Relaxed structures: InAlAs2

In strained InAlAs2, one Al atom in 8 was replaced by Ge or Pb. All runs used one cell of 32 atoms, in which the atoms and the lattice normal to the strained plane relaxed.

InAlAs2 (P-4m2), under +3% of biaxial strain in the (001) plane, relaxed in PBE (GPAW):
{"group": "P-4m2", "cell": {"a": 4.328, "c": 5.765}, "sites": [["Al", "1a", 0, 0, 0], ["As", "2g", 0, 0.5, 0.7721], ["In", "1c", 0.5, 0.5, 0.5]]}

Ge substituting for Al in InAlAs2 (P-4m2), under +3% of biaxial strain in the (001) plane, 1 in 8, relaxed in PBE (GPAW):
{"group": "I-42m", "cell": {"a": 12.242, "c": 11.606}, "sites": [["Al", "2b", 0, 0, 0.5], ["Al", "4c", 0, 0.5, 0], ["Al", "8i", 0.2485, 0.2485, 0.5001], ["As", "8i", 0.1243, 0.1243, 0.3857], ["As", "8i", 0.1284, 0.1284, 0.8824], ["As", "16j", 0.1247, 0.375, 0.1134], ["Ge", "2a", 0, 0, 0], ["In", "16j", 0.0007, 0.2512, 0.2509]]}

Pb substituting for Al in InAlAs2 (P-4m2), under +3% of biaxial strain in the (001) plane, 1 in 8, relaxed in PBE (GPAW):
{"group": "I-42m", "cell": {"a": 12.242, "c": 11.745}, "sites": [["Al", "2b", 0, 0, 0.5], ["Al", "4c", 0, 0.5, 0], ["Al", "8i", 0.245, 0.245, 0.4987], ["As", "8i", 0.1224, 0.1224, 0.384], ["As", "8i", 0.1389, 0.1389, 0.8729], ["As", "16j", 0.1238, 0.3746, 0.1118], ["In", "16j", 0.0004, 0.2542, 0.2529], ["Pb", "2a", 0, 0, 0]]}
